Relaxed structures: Ir3InB

In Ir3InB, every In atom was replaced by Al, Ga or Pb. Each began in the structure of Ir3InB, and the atoms and the lattice relaxed within its symmetry.

Ir3InB (R-3m), relaxed in PBEsol (Quantum ESPRESSO):
{"group": "R-3m", "cell": {"a": 5.591, "c": 15.713}, "sites": [["B", "6c", 0, 0, 0.3296], ["In", "6c", 0, 0, 0.1004], ["Ir", "18h", 0.009, 0.5045, 0.0893]]}

Ir3AlB (R-3m), relaxed in PBEsol (Quantum ESPRESSO):
{"group": "R-3m", "cell": {"a": 5.45, "c": 15.64}, "sites": [["Al", "6c", 0, 0, 0.1088], ["B", "6c", 0, 0, 0.3309], ["Ir", "18h", 0.005, 0.5025, 0.0912]]}

Ir3GaB (R-3m), relaxed in PBEsol (Quantum ESPRESSO):
{"group": "R-3m", "cell": {"a": 5.46, "c": 15.626}, "sites": [["B", "6c", 0, 0, 0.3312], ["Ga", "6c", 0, 0, 0.1063], ["Ir", "18h", 0.0054, 0.5027, 0.0911]]}

Ir3PbB (R-3m), relaxed in PBEsol (Quantum ESPRESSO):
{"group": "R-3m", "cell": {"a": 5.675, "c": 15.755}, "sites": [["B", "6c", 0, 0, 0.3299], ["Ir", "18h", 0.0098, 0.5049, 0.0897], ["Pb", "6c", 0, 0, 0.0969]]}

Ir3AlB (R-3m), held on the lattice of Ir3InB, relaxed in r2SCAN (VASP):
{"group": "R-3m", "cell": {"a": 5.625, "c": 15.902}, "sites": [["Al", "6c", 0, 0, 0.1156], ["B", "6c", 0, 0, 0.3297], ["Ir", "18h", 0.0071, 0.5036, 0.0897]]}

Ir3AlB (R-3m), held on the lattice of Ir3InB, relaxed in PBEsol (Quantum ESPRESSO):
{"group": "R-3m", "cell": {"a": 5.591, "c": 15.713}, "sites": [["Al", "6c", 0, 0, 0.1123], ["B", "6c", 0, 0, 0.3297], ["Ir", "18h", 0.007, 0.5035, 0.0903]]}
